Relaxed structures: BaSe

Biaxial strain was applied to BaSe in the (001) plane. Positive strain is tensile. The atoms and the rest of the lattice relaxed, so that the only stress is the imposed one.

BaSe (Fm-3m), relaxed in SCAN (GPAW):
{"group": "Fm-3m", "cell": {"a": 6.653}, "sites": [["Ba", "4a", 0, 0, 0], ["Se", "4b", 0, 0, 0.5]]}

BaSe (Fm-3m), relaxed in PBE (CP2K):
{"group": "Fm-3m", "cell": {"a": 6.714}, "sites": [["Ba", "4a", 0, 0, 0], ["Se", "4b", 0, 0, 0.5]]}

BaSe (Fm-3m), -2% biaxial strain in the (001) plane, relaxed in PBEsol (Quantum ESPRESSO):
{"group": "I4/mmm", "cell": {"a": 4.544, "c": 6.597}, "sites": [["Ba", "2a", 0, 0, 0], ["Se", "2b", 0, 0, 0.5]]}

BaSe (Fm-3m), -2% biaxial strain in the (001) plane, relaxed in SCAN (GPAW):
{"group": "I4/mmm", "cell": {"a": 4.61, "c": 6.694}, "sites": [["Ba", "2a", 0, 0, 0], ["Se", "2b", 0, 0, 0.5]]}

BaSe (Fm-3m), -2% biaxial strain in the (001) plane, relaxed in PBE (CP2K):
{"group": "I4/mmm", "cell": {"a": 4.652, "c": 6.757}, "sites": [["Ba", "2a", 0, 0, 0], ["Se", "2b", 0, 0, 0.5]]}

BaSe (Fm-3m), -1% biaxial strain in the (001) plane, relaxed in SCAN (GPAW):
{"group": "I4/mmm", "cell": {"a": 4.657, "c": 6.673}, "sites": [["Ba", "2a", 0, 0, 0], ["Se", "2b", 0, 0, 0.5]]}

BaSe (Fm-3m), -1% biaxial strain in the (001) plane, relaxed in PBE (CP2K):
{"group": "I4/mmm", "cell": {"a": 4.7, "c": 6.735}, "sites": [["Ba", "2a", 0, 0, 0], ["Se", "2b", 0, 0, 0.5]]}

BaSe (Fm-3m), +1% biaxial strain in the (001) plane, relaxed in SCAN (GPAW):
{"group": "I4/mmm", "cell": {"a": 4.751, "c": 6.634}, "sites": [["Ba", "2a", 0, 0, 0], ["Se", "2b", 0, 0, 0.5]]}

BaSe (Fm-3m), +1% biaxial strain in the (001) plane, relaxed in PBE (CP2K):
{"group": "I4/mmm", "cell": {"a": 4.795, "c": 6.693}, "sites": [["Ba", "2a", 0, 0, 0], ["Se", "2b", 0, 0, 0.5]]}

BaSe (Fm-3m), +2% biaxial strain in the (001) plane, relaxed in PBEsol (Quantum ESPRESSO):
{"group": "I4/mmm", "cell": {"a": 4.73, "c": 6.52}, "sites": [["Ba", "2a", 0, 0, 0], ["Se", "2b", 0, 0, 0.5]]}

BaSe (Fm-3m), +2% biaxial strain in the (001) plane, relaxed in SCAN (GPAW):
{"group": "I4/mmm", "cell": {"a": 4.799, "c": 6.614}, "sites": [["Ba", "2a", 0, 0, 0], ["Se", "2b", 0, 0, 0.5]]}

BaSe (Fm-3m), +2% biaxial strain in the (001) plane, relaxed in PBE (CP2K):
{"group": "I4/mmm", "cell": {"a": 4.842, "c": 6.672}, "sites": [["Ba", "2a", 0, 0, 0], ["Se", "2b", 0, 0, 0.5]]}

BaSe (Fm-3m), +2% biaxial strain in the (001) plane, other dimensions held, relaxed in PBEsol (Quantum ESPRESSO):
{"group": "I4/mmm", "cell": {"a": 4.73, "c": 6.558}, "sites": [["Ba", "2a", 0, 0, 0], ["Se", "2b", 0, 0, 0.5]]}

BaSe (Fm-3m), +2% biaxial strain in the (001) plane, other dimensions held, relaxed in SCAN (GPAW):
{"group": "I4/mmm", "cell": {"a": 4.799, "c": 6.653}, "sites": [["Ba", "2a", 0, 0, 0], ["Se", "2b", 0, 0, 0.5]]}

BaSe (Fm-3m), +2% biaxial strain in the (001) plane, other dimensions held, relaxed in PBE (CP2K):
{"group": "I4/mmm", "cell": {"a": 4.842, "c": 6.714}, "sites": [["Ba", "2a", 0, 0, 0], ["Se", "2b", 0, 0, 0.5]]}
